Relaxed structures: GaAlAsSb

Films of GaAlAsSb with (11-20) faces were cut to different thicknesses. Each has the bulk's composition, and bare surfaces. Indices refer to the conventional cell of the ordered crystal (P3m1). The in-plane lattice was held at the bulk's, and all atoms relaxed.

The (11-20) surface of GaAlAsSb (P3m1), 4.2 Å film, relaxed in PBE (VASP):
8
Lattice="6.9655 0 0 0 7.3311 0 0 0 15.1163" pbc="T T F"
Sb 4.48 5.995 6.092
As 1.019 3.761 6.45
Ga 6.887 5.829 7.202
Al 3.286 3.965 7.322
Al 3.286 0.3 7.794
Ga 6.887 2.163 7.914
As 1.019 0.095 8.666
Sb 4.48 2.329 9.024

The (11-20) surface of GaAlAsSb (P3m1), 6.3 Å film, relaxed in PBE (VASP):
12
Lattice="6.9655 0 0 0 7.3311 0 0 0 17.2326" pbc="T T F"
Sb 4.389 6.3 6.156
As 0.914 3.568 6.399
Al 3.253 4.044 6.932
Ga 6.852 5.731 6.983
As 0.977 0.01 8.616
Sb 4.48 2.356 8.616
Ga 0.266 2.544 8.616
Al 3.508 7.123 8.616
Ga 6.852 5.731 10.25
Al 3.253 4.044 10.301
As 0.914 3.568 10.833
Sb 4.389 6.3 11.077

The (11-20) surface of GaAlAsSb (P3m1), 8.5 Å film, relaxed in PBE (VASP):
16
Lattice="6.9655 0 0 0 7.3311 0 0 0 19.3489" pbc="T T F"
Sb 4.385 6.239 6.044
As 0.905 3.617 6.521
Al 3.232 4.1 7.071
Ga 6.784 5.75 7.083
Al 3.472 7.201 8.403
As 0.962 0.016 8.607
Ga 0.199 2.473 8.626
Sb 4.438 2.373 8.692
As 0.962 3.682 10.742
Sb 4.438 6.039 10.657
Ga 0.199 6.138 10.723
Al 3.472 3.535 10.946
Al 3.232 0.435 12.278
Ga 6.784 2.084 12.266
As 0.905 7.282 12.828
Sb 4.385 2.573 13.305
